Relaxed structures: Ru2AlSi

In Ru2AlSi, one Ru atom in 16 was replaced by Cu or Ir. All runs used one cell of 32 atoms, in which the atoms and the lattice relaxed.

Ru2AlSi (P4/mmm), relaxed in r2SCAN:
{"group": "P4/mmm", "cell": {"a": 2.934, "c": 5.909}, "sites": [["Al", "1c", 0.5, 0.5, 0], ["Ru", "2g", 0, 0, 0.2628], ["Si", "1d", 0.5, 0.5, 0.5]]}

Ru2AlSi (P4/mmm), relaxed in PBEsol:
{"group": "P4/mmm", "cell": {"a": 2.928, "c": 5.902}, "sites": [["Al", "1c", 0.5, 0.5, 0], ["Ru", "2g", 0, 0, 0.2628], ["Si", "1d", 0.5, 0.5, 0.5]]}

Ru2AlSi (P4/mmm), relaxed in HSE06:
{"group": "P4/mmm", "cell": {"a": 2.923, "c": 5.884}, "sites": [["Al", "1c", 0.5, 0.5, 0], ["Ru", "2g", 0, 0, 0.263], ["Si", "1d", 0.5, 0.5, 0.5]]}

Cu substituting for Ru in Ru2AlSi (P4/mmm), 1 in 16, relaxed in r2SCAN:
{"group": "I4mm", "cell": {"a": 8.298, "c": 11.814}, "sites": [["Al", "8d", 0, 0.2488, 0.5002], ["Al", "8d", 0, 0.2538, 0.9976], ["Cu", "2a", 0, 0, 0.1249], ["Ru", "2a", 0, 0, 0.3558], ["Ru", "2a", 0, 0, 0.6311], ["Ru", "2a", 0, 0, 0.8686], ["Ru", "4b", 0, 0.5, 0.1311], ["Ru", "4b", 0, 0.5, 0.3705], ["Ru", "8c", 0.2447, 0.2447, 0.1319], ["Ru", "8c", 0.25, 0.25, 0.8697], ["Si", "8d", 0, 0.2517, 0.7506], ["Si", "8d", 0, 0.2601, 0.2541]]}

Cu substituting for Ru in Ru2AlSi (P4/mmm), 1 in 16, relaxed in PBEsol:
{"group": "I4mm", "cell": {"a": 8.282, "c": 11.804}, "sites": [["Al", "8d", 0, 0.2489, 0.5002], ["Al", "8d", 0, 0.2535, 0.9979], ["Cu", "2a", 0, 0, 0.1251], ["Ru", "2a", 0, 0, 0.3561], ["Ru", "2a", 0, 0, 0.6309], ["Ru", "2a", 0, 0, 0.8681], ["Ru", "4b", 0, 0.5, 0.1308], ["Ru", "4b", 0, 0.5, 0.37], ["Ru", "8c", 0.2449, 0.2449, 0.1321], ["Ru", "8c", 0.25, 0.25, 0.3701], ["Si", "8d", 0, 0.2516, 0.7505], ["Si", "8d", 0, 0.2593, 0.2538]]}

Cu substituting for Ru in Ru2AlSi (P4/mmm), 1 in 16, relaxed in HSE06:
{"group": "I4mm", "cell": {"a": 8.269, "c": 11.771}, "sites": [["Al", "8d", 0, 0.2491, 0.5003], ["Al", "8d", 0, 0.2553, 0.9971], ["Cu", "2a", 0, 0, 0.1243], ["Ru", "2a", 0, 0, 0.3556], ["Ru", "2a", 0, 0, 0.6308], ["Ru", "2a", 0, 0, 0.8685], ["Ru", "4b", 0, 0.5, 0.1318], ["Ru", "4b", 0, 0.5, 0.3706], ["Ru", "8c", 0.2446, 0.2446, 0.1318], ["Ru", "8c", 0.2499, 0.2499, 0.8694], ["Si", "8d", 0, 0.2513, 0.7506], ["Si", "8d", 0, 0.2612, 0.2549]]}

Ir substituting for Ru in Ru2AlSi (P4/mmm), 1 in 16, relaxed in r2SCAN:
{"group": "I4mm", "cell": {"a": 8.301, "c": 11.819}, "sites": [["Al", "8d", 0, 0.2494, 0.5002], ["Al", "8d", 0, 0.2519, 0.9989], ["Ir", "2a", 0, 0, 0.1278], ["Ru", "2a", 0, 0, 0.3653], ["Ru", "2a", 0, 0, 0.631], ["Ru", "2a", 0, 0, 0.8687], ["Ru", "4b", 0, 0.5, 0.1314], ["Ru", "4b", 0, 0.5, 0.3693], ["Ru", "8c", 0.2487, 0.2487, 0.1317], ["Ru", "8c", 0.25, 0.25, 0.369], ["Si", "8d", 0, 0.2499, 0.75], ["Si", "8d", 0, 0.2535, 0.2515]]}

Ir substituting for Ru in Ru2AlSi (P4/mmm), 1 in 16, relaxed in PBEsol:
{"group": "I4mm", "cell": {"a": 8.287, "c": 11.806}, "sites": [["Al", "8d", 0, 0.2494, 0.5003], ["Al", "8d", 0, 0.252, 0.9989], ["Ir", "2a", 0, 0, 0.1273], ["Ru", "2a", 0, 0, 0.3649], ["Ru", "2a", 0, 0, 0.6306], ["Ru", "2a", 0, 0, 0.8683], ["Ru", "4b", 0, 0.5, 0.131], ["Ru", "4b", 0, 0.5, 0.3689], ["Ru", "8c", 0.2487, 0.2487, 0.1322], ["Ru", "8c", 0.25, 0.25, 0.3694], ["Si", "8d", 0, 0.2498, 0.75], ["Si", "8d", 0, 0.2533, 0.2515]]}

Ir substituting for Ru in Ru2AlSi (P4/mmm), 1 in 16, relaxed in HSE06:
{"group": "I4mm", "cell": {"a": 8.268, "c": 11.775}, "sites": [["Al", "8d", 0, 0.2495, 0.5003], ["Al", "8d", 0, 0.2523, 0.9988], ["Ir", "2a", 0, 0, 0.128], ["Ru", "2a", 0, 0, 0.3652], ["Ru", "2a", 0, 0, 0.6311], ["Ru", "2a", 0, 0, 0.8687], ["Ru", "4b", 0, 0.5, 0.1316], ["Ru", "4b", 0, 0.5, 0.3693], ["Ru", "8c", 0.2486, 0.2486, 0.1317], ["Ru", "8c", 0.25, 0.25, 0.3688], ["Si", "8d", 0, 0.2499, 0.75], ["Si", "8d", 0, 0.2539, 0.2517]]}
